Magnetic moments of YMn2SbO6 (R3)

The starting structure is that of ScSbNi2O6 (R3), with Ni replaced by Mn, and Sc replaced by Y.

Method
VASP relaxed the atoms and the lattice in PBE+U, with PBE PAW potentials (O, Mn_pv, Y_sv, Sb), a 520 eV cutoff, Gaussian smearing of 0.05 eV, U = 3.9 eV on Mn d and 5×5×5 k-points along the computed cell's own vectors. r2SCAN was run once at that geometry, with no U, from the same starting spins. The spins are collinear and spin–orbit coupling is left out, so no moment has an orbital part. An atom's moment is the part within a sphere round it, so the atoms' moments needn't add up to the cell's. In a test, such moments on V to Ni lay typically 0.2 to 0.4 μB from measured ordered moments. In a test, a search of spin orders like the one below ended with antiparallel spins for three in four known antiferromagnets, and with parallel ones for seven in eight ferromagnets.

Computing times, on virtual CPUs of a shared Intel Xeon server
Method | k-points | Work | Runs | Total CPU time
PBE+U (VASP) | 5×5×5 | 1 cell of 10 atoms, relaxed | 7 | 74 min
r2SCAN (VASP) | 5×5×5 | 1 cell of 10 atoms, fixed geometry | 1 | 10 min
A total includes any relaxation, mostly from another method's geometry, and further runs for band edges, spin states, other properties or references, whose cells and meshes can differ.

The PBE+U formation energy is against the pure elements, each relaxed by the same method but with no U on Mn. It includes the fitted corrections of Wang et al. (2021) that the Materials Project uses: −0.687 eV for each O and −1.668 eV for each Mn. In a test on known compounds, such values lay typically 0.05 eV per atom from measured enthalpies, and over 0.18 in one case of ten. It doesn't show whether the crystal is stable against other compounds.

Results
Property | Method and value
Net spin moment of the 10-atom cell | PBE+U gives 0.00 μB, r2SCAN gives 0.00 μB
Formation energy | PBE+U gives −2.518 eV/atom
Volume | PBE+U gives 12.82 Å³ per atom

In PBE+U the state given has antiparallel spins that cancel, and a gap at the computed k-points. Its spins started with sizes of 5 μB on Mn. The crystal was first relaxed from a start with parallel spins, and two other patterns of signs were then tried at that geometry. The lower lay 18 meV per atom of Mn below the first state, so it was relaxed in its turn and is the one given. The first had parallel spins, with a net moment of 10.00 μB for this cell. An order that wasn't tried may lie lower. The relaxation kept the symmetry of the atoms and their starting spins. Any distortions of under 0.02 Å were then averaged out.

Structure
The crystal is trigonal (R3). Its 10-atom cell in fractional coordinates:
a, b, c = 5.832, 5.832, 5.832 Å; α, β, γ = 56.3°, 56.3°, 56.3°
O 0.5821 0.9518 0.2165
O 0.2165 0.5821 0.9518
O 0.9518 0.2165 0.5821
O 0.4118 0.1224 0.6914
O 0.6914 0.4118 0.1224
O 0.1224 0.6914 0.4118
Mn 0.5314 0.5314 0.5314
Mn 0.025 0.025 0.025
Y 0.8101 0.8101 0.8101
Sb 0.3191 0.3191 0.3191

Spin moments in μB, in the same order of atoms:
PBE+U: 0.00 0.00 0.00 0.00 0.00 0.00 4.60 −4.60 −0.01 0.00
r2SCAN: 0.00 0.00 0.00 0.00 0.00 0.00 4.51 −4.50 −0.01 0.01